Relaxed structures: GeCSi6

Films of GeCSi6 with (010) faces were cut to different thicknesses. Each has the bulk's composition, and bare surfaces. Indices refer to the conventional cell of the ordered crystal (Cm). The in-plane lattice was held at the bulk's, and all atoms relaxed.

The (010) surface of GeCSi6 (Cm), 3.7 Å film, relaxed in PBE (GPAW):
16
Lattice="6.449 0.0001 0 -2.1378 12.0989 0 0 0 14.8611" pbc="T T F"
Si 2.306 9.694 5.821
Si 4.569 6.209 6.123
Si 2.296 0.776 6.325
Ge 4.155 8.484 6.879
Si 1.997 11.637 7.116
Si 0.747 8.755 7.219
C 0.216 3.548 7.426
Si -0.109 5.343 7.42
C -0.853 9.597 7.436
Si -1.178 11.392 7.441
Si 1.815 2.706 7.642
Si 3.066 5.588 7.745
Ge 5.224 2.435 7.983
Si 1.227 6.825 8.536
Si 5.638 0.16 8.738
Si 3.375 3.645 9.04

The (010) surface of GeCSi6 (Cm), 5.6 Å film, relaxed in PBE (GPAW):
24
Lattice="6.449 0.0001 0 -2.1378 12.0989 0 0 0 16.7222" pbc="T T F"
Si 1.703 0.276 6.1
Si 4.357 6.311 6.073
C 0.22 3.564 6.701
Si -0.067 5.324 6.799
Si 1.663 2.499 6.941
Ge 4.472 8.614 6.931
Si 1.687 11.975 7.02
Si 2.367 9.749 7.104
Si 5.663 0.453 8.361
Ge 5.712 2.869 8.361
Si 3.309 3.469 8.361
Si 3.658 5.884 8.361
Si 1.322 6.388 8.361
Si 0.826 8.619 8.361
C -0.827 9.471 8.361
Si -0.733 11.411 8.361
Si 2.367 9.749 9.619
Si 1.687 11.975 9.702
Si 1.663 2.499 9.782
Ge 4.472 8.614 9.791
Si -0.067 5.324 9.924
C 0.22 3.564 10.021
Si 1.703 0.276 10.622
Si 4.357 6.311 10.649

The (010) surface of GeCSi6 (Cm), 7.4 Å film, relaxed in PBE (GPAW):
32
Lattice="6.449 0.0001 0 -2.1378 12.0989 0 0 0 18.5833" pbc="T T F"
Si 4.42 6.391 5.964
Si 1.857 0.31 6.179
Si 2.056 9.356 6.394
Si 1.761 2.588 6.925
C 0.253 3.588 6.887
Si -0.104 5.362 6.885
Si 1.78 11.629 6.946
Ge 4.353 8.593 7.048
Si 3.42 5.955 8.115
Si 3.323 3.602 8.278
Si -0.92 11.396 8.303
Si 5.552 0.376 8.395
Ge 5.63 2.795 8.353
Si 1.159 6.513 8.425
Si 0.88 8.858 8.453
C -0.931 9.48 8.455
Si 1.949 2.809 10.13
C 0.138 3.431 10.128
Si 2.228 0.464 10.159
Si 4.483 6.425 10.189
Ge 4.561 8.845 10.231
Si 0.149 5.347 10.28
Si 2.254 9.652 10.305
Si 2.351 12.004 10.468
Ge 5.422 2.544 11.535
Si 2.849 5.58 11.638
Si 0.692 8.637 11.659
C -0.816 9.637 11.697
Si -1.173 11.411 11.698
Si 3.125 3.306 12.189
Si 0.788 6.36 12.404
Si 5.489 0.342 12.619

The (010) surface of GeCSi6 (Cm), 9.3 Å film, relaxed in PBE (GPAW):
40
Lattice="6.449 0.0001 0 -2.1378 12.0989 0 0 0 20.4444" pbc="T T F"
Si 4.398 6.36 6.039
Si 1.815 0.3 6.137
Si 2.076 9.384 6.285
Si 1.764 11.639 6.844
Si -0.129 5.307 6.928
Si 1.71 2.527 6.984
C 0.217 3.539 6.964
Ge 4.305 8.587 7.09
Si 3.419 5.918 8.203
Si 5.512 0.375 8.295
Si 3.302 3.554 8.348
Si 0.9 8.877 8.332
Si -0.954 11.441 8.272
Si 1.162 6.537 8.368
Ge 5.628 2.783 8.492
C -0.918 9.52 8.452
Si 2.071 0.372 10.222
Si 1.934 2.777 10.222
C 0.142 3.463 10.222
Si 0.164 5.385 10.222
Si 4.524 6.453 10.222
Ge 4.618 8.881 10.222
Si 2.175 9.514 10.222
Si 2.183 11.841 10.222
Ge 5.628 2.783 11.953
C -0.918 9.52 11.993
Si 5.512 0.375 12.149
Si 3.302 3.554 12.096
Si 1.162 6.537 12.076
Si 0.9 8.877 12.112
Si 3.419 5.918 12.242
Si -0.954 11.441 12.172
Ge 4.305 8.587 13.354
Si 1.71 2.527 13.461
C 0.217 3.539 13.48
Si -0.129 5.307 13.516
Si 1.764 11.639 13.6
Si 2.076 9.384 14.16
Si 1.815 0.3 14.308
Si 4.398 6.36 14.406
